Relaxed structures: CsClF2

In CsClF2, every Cs atom was replaced by K or Rb. Each began in the structure of CsClF2, and the atoms and the lattice relaxed within its symmetry.

CsClF2 (R-3m), relaxed in MS1 (VASP):
{"group": "R-3m", "cell": {"a": 4.996, "c": 17.236}, "sites": [["Cl", "3b", 0, 0, 0.5], ["Cs", "3a", 0, 0, 0], ["F", "6c", 0, 0, 0.3914]]}

KClF2 (R-3m), relaxed in r2SCAN+D4 (our DFT code):
{"group": "R-3m", "cell": {"a": 4.32, "c": 16.76}, "sites": [["Cl", "3b", 0, 0, 0.5], ["F", "6c", 0, 0, 0.3883], ["K", "3a", 0, 0, 0]]}

KClF2 (R-3m), relaxed in MS1 (VASP):
{"group": "R-3m", "cell": {"a": 4.351, "c": 17.273}, "sites": [["Cl", "3b", 0, 0, 0.5], ["F", "6c", 0, 0, 0.3915], ["K", "3a", 0, 0, 0]]}

RbClF2 (R-3m), relaxed in r2SCAN+D4 (our DFT code):
{"group": "R-3m", "cell": {"a": 4.637, "c": 16.454}, "sites": [["Cl", "3b", 0, 0, 0.5], ["F", "6c", 0, 0, 0.3864], ["Rb", "3a", 0, 0, 0]]}

RbClF2 (R-3m), relaxed in MS1 (VASP):
{"group": "R-3m", "cell": {"a": 4.647, "c": 17.25}, "sites": [["Cl", "3b", 0, 0, 0.5], ["F", "6c", 0, 0, 0.3914], ["Rb", "3a", 0, 0, 0]]}

RbClF2 (R-3m), held on the lattice of CsClF2, relaxed in r2SCAN (our DFT code):
{"group": "R-3m", "cell": {"a": 5.016, "c": 16.31}, "sites": [["Cl", "3b", 0, 0, 0.5], ["F", "6c", 0, 0, 0.3849], ["Rb", "3a", 0, 0, 0]]}

RbClF2 (R-3m), held on the lattice of CsClF2, relaxed in PBEsol (VASP):
{"group": "R-3m", "cell": {"a": 4.912, "c": 16.868}, "sites": [["Cl", "3b", 0, 0, 0.5], ["F", "6c", 0, 0, 0.3888], ["Rb", "3a", 0, 0, 0]]}

RbClF2 (R-3m), held on the lattice of CsClF2, relaxed in r2SCAN+D4 (our DFT code):
{"group": "R-3m", "cell": {"a": 5.024, "c": 15.933}, "sites": [["Cl", "3b", 0, 0, 0.5], ["F", "6c", 0, 0, 0.3823], ["Rb", "3a", 0, 0, 0]]}

RbClF2 (R-3m), held on the lattice of CsClF2, relaxed in MS1 (VASP):
{"group": "R-3m", "cell": {"a": 4.996, "c": 17.24}, "sites": [["Cl", "3b", 0, 0, 0.5], ["F", "6c", 0, 0, 0.3909], ["Rb", "3a", 0, 0, 0]]}
